Relaxed structures: VRh6Ga

In VRh6Ga, one Rh atom in 24 (next to 8 Rh and 4 V) was replaced by Ru or Ag. All runs used one cell of 32 atoms, in which the atoms and the lattice relaxed.

VRh6Ga (P4/mmm), relaxed in r2SCAN:
{"group": "P4/mmm", "cell": {"a": 3.794, "c": 7.567}, "sites": [["Ga", "1b", 0, 0, 0.5], ["Rh", "1c", 0.5, 0.5, 0], ["Rh", "1d", 0.5, 0.5, 0.5], ["Rh", "4i", 0, 0.5, 0.2435], ["V", "1a", 0, 0, 0]]}

VRh6Ga (P4/mmm), relaxed in PBEsol:
{"group": "P4/mmm", "cell": {"a": 3.774, "c": 7.536}, "sites": [["Ga", "1b", 0, 0, 0.5], ["Rh", "1c", 0.5, 0.5, 0], ["Rh", "1d", 0.5, 0.5, 0.5], ["Rh", "4i", 0, 0.5, 0.2434], ["V", "1a", 0, 0, 0]]}

Ru substituting for Rh (next to 8 Rh and 4 V) in VRh6Ga (P4/mmm), 1 in 24, relaxed in r2SCAN:
{"group": "I4/mmm", "cell": {"a": 7.586, "c": 15.139}, "sites": [["Ga", "8f", 0.25, 0.25, 0.25], ["Rh", "2b", 0, 0, 0.5], ["Rh", "4c", 0, 0.5, 0], ["Rh", "4d", 0, 0.5, 0.25], ["Rh", "4e", 0, 0, 0.2499], ["Rh", "16n", 0, 0.2499, 0.1213], ["Rh", "16n", 0, 0.2501, 0.3779], ["Ru", "2a", 0, 0, 0], ["V", "8h", 0.2487, 0.2487, 0]]}

Ru substituting for Rh (next to 8 Rh and 4 V) in VRh6Ga (P4/mmm), 1 in 24, relaxed in PBEsol:
{"group": "I4/mmm", "cell": {"a": 7.552, "c": 15.061}, "sites": [["Ga", "8f", 0.25, 0.25, 0.25], ["Rh", "2a", 0, 0, 0], ["Rh", "4c", 0, 0.5, 0], ["Rh", "4d", 0, 0.5, 0.25], ["Rh", "4e", 0, 0, 0.2502], ["Rh", "16n", 0, 0.2499, 0.3788], ["Rh", "16n", 0, 0.25, 0.1221], ["Ru", "2b", 0, 0, 0.5], ["V", "8h", 0.2491, 0.2491, 0.5]]}

Ag substituting for Rh (next to 8 Rh and 4 V) in VRh6Ga (P4/mmm), 1 in 24, relaxed in r2SCAN:
{"group": "I4/mmm", "cell": {"a": 7.627, "c": 15.071}, "sites": [["Ag", "2b", 0, 0, 0.5], ["Ga", "8f", 0.25, 0.25, 0.25], ["Rh", "2a", 0, 0, 0], ["Rh", "4c", 0, 0.5, 0], ["Rh", "4d", 0, 0.5, 0.25], ["Rh", "4e", 0, 0, 0.2507], ["Rh", "16n", 0, 0.2496, 0.1218], ["Rh", "16n", 0, 0.2517, 0.3766], ["V", "8h", 0.2436, 0.2436, 0]]}

Ag substituting for Rh (next to 8 Rh and 4 V) in VRh6Ga (P4/mmm), 1 in 24, relaxed in PBEsol:
{"group": "I4/mmm", "cell": {"a": 7.582, "c": 15.029}, "sites": [["Ag", "2b", 0, 0, 0.5], ["Ga", "8f", 0.25, 0.25, 0.25], ["Rh", "2a", 0, 0, 0], ["Rh", "4c", 0, 0.5, 0], ["Rh", "4d", 0, 0.5, 0.25], ["Rh", "4e", 0, 0, 0.2506], ["Rh", "16n", 0, 0.2496, 0.1217], ["Rh", "16n", 0, 0.2516, 0.3767], ["V", "8h", 0.2439, 0.2439, 0]]}
